Computed properties of Ag2ScInS4 (P2221)

Ag2ScInS4 was built from AgInS2 (I-42d) by making a 2 + 2 superlattice of In and Sc (001) planes.

Method
VASP relaxed the cell in HSE06, with PBE PAW potentials (S, Sc_sv, Ag, In_d), a 450 eV cutoff, Gaussian smearing of 0.02 eV, 25% exact exchange screened at 0.2 1/Å, and energies, forces and stresses corrected to twice the k-points along each axis by r2SCAN's change. A copy was also relaxed with r2SCAN (VASP) and the machine-learned potential PET-MAD-S 1.6.

Computing times, on virtual CPUs of a shared Intel Xeon server
Method | k-points | One run
HSE06 (VASP) | 3×3×2 | 17 min on 16 CPUs
r2SCAN (VASP) | 5×5×3 | 4 min on 4 CPUs
HLE17 (VASP) | 5×5×3 | 7.9 min on 2 CPUs
PBE0 (VASP) | 3×3×1 | 5 min on 8 CPUs
PET-MAD-S 1.6 | n/a | under 1 s on 1 CPU
One run is the wall time to compute the 16-atom cell from scratch, at fixed geometry with those k-points, plus any analysis of its bands, orbitals and charges, which differs between methods. Semilocal runs correct the energies, forces and stresses of HSE06 (VASP) for a coarse k-mesh, and a single run's time leaves them out.

The formation energy's elemental references include the S8 molecule. The HSE06 k-mesh is coarse, which can put its gap about 0.05 eV off.

Structure
data_Ag2ScInS4
_symmetry_space_group_name_H-M 'P2221'
_symmetry_Int_Tables_number 17
_cell_length_a 5.877
_cell_length_b 11.457
_cell_length_c 5.851
_cell_angle_alpha 90
_cell_angle_beta 90
_cell_angle_gamma 90
loop_
_atom_site_label
_atom_site_fract_x
_atom_site_fract_y
_atom_site_fract_z
S1 0.225 0 0
S2 0.2599 0.5 0
S3 0.253 0.2491 0.5179
Ag1 0.5 0.1207 0.25
Ag2 0 0.3694 0.25
Sc1 0 0.1266 0.75
In1 0.5 0.6227 0.25

Stability
At 0 K, PET-MAD-S 1.6 finds no imaginary vibration in a supercell of 64 atoms.

Properties
Property | HSE06 | r2SCAN | PET-MAD-S 1.6
Band gap (eV) | 2.43 | 1.68 | n/a
Formation energy (eV/atom) | −0.911 | −0.936 | −0.953
Volume per atom (Å³) | 24.62 | 24.38 | 24.38
Bulk modulus (GPa) | n/a | n/a | 54

In HSE06 the gap is indirect. PBE0 typically makes a semiconductor's gap 0.5 eV too wide. The hybrid PBE0 in the program VASP disagrees on the band gap, giving 3.07 eV.